Computed properties of Au2CaGeSe2Te2 (C2)

Au2CaGeSe2Te2 was built from Ag2CdSiSe2Te2 (C2) by replacing Ag by Au, then replacing Cd by Ca, then replacing Si by Ge.

r2SCAN: meta-GGA DFT (our DFT code), gave the structure
HSE06: hybrid DFT (our DFT code), at the r2SCAN geometry
PBEsol: plane-wave DFT (our DFT code), relaxed for itself

Computing times, on virtual CPUs of a shared AMD EPYC server
Method | k-points | One run
r2SCAN (our DFT code) | 5×5×5 | 2.2 min on 1 CPU
r2SCAN (GPAW) | 5×5×5 | not given
PBEsol (our DFT code) | 5×5×5 | 73 s on 1 CPU
SCAN (GPAW) | 5×5×5 | not given
LMBJ (VASP) | 5×5×5 | not given
HSE06 (our DFT code) | 3×3×3 | 61 s on 2 CPUs
HISS+SOC (our DFT code) | 3×3×3 | 4.4 min on 4 CPUs
One run is the wall time to compute the 8-atom cell from scratch, at fixed geometry with those k-points, plus any analysis of its bands, orbitals and charges, which differs between methods.

The cell's proportions changed by 62% as it relaxed. Spin-orbit coupling is left out of the properties listed below, though the crystal holds Te.

Property | r2SCAN | HSE06 | PBEsol
Band gap (eV) | 1.59 | 2.05 | 0.93
Formation energy (eV/atom) | −0.564 | n/a | −0.440
Volume per atom (Å³) | 30.18 | n/a | 27.79
Bulk modulus (GPa) | n/a | n/a | 26
Harmonic-mean electron mass (m_e) | n/a | n/a | 0.238
Harmonic-mean hole mass (m_e) | 0.79 | n/a | 0.52

In r2SCAN the gap is indirect. LDA in the program GPAW disagrees on the harmonic-mean electron mass, giving 0.380 m_e. The machine-learned potential PET-OMat-S has no result, as it relaxes the parent to another structure.

At 0 K, PBEsol finds a vibration that is very soft or unstable.

{"space_group": "C2 (No. 5)", "abc_angstrom": [13.763, 5.774, 6.824], "angles": [90, 117.09, 90], "sites": [["Ge", "2b", 0, 0.0239, 0.5], ["Se", "4c", 0.1238, 0.2542, 0.4231], ["Au", "4c", 0.1386, 0.0054, 0.1444], ["Ca", "2a", 0, 0.4857, 0], ["Te", "4c", 0.36, 0.2674, 0.1771]]}

Ge has 2 Se at 2.40 and 2 Te at 2.63 Å.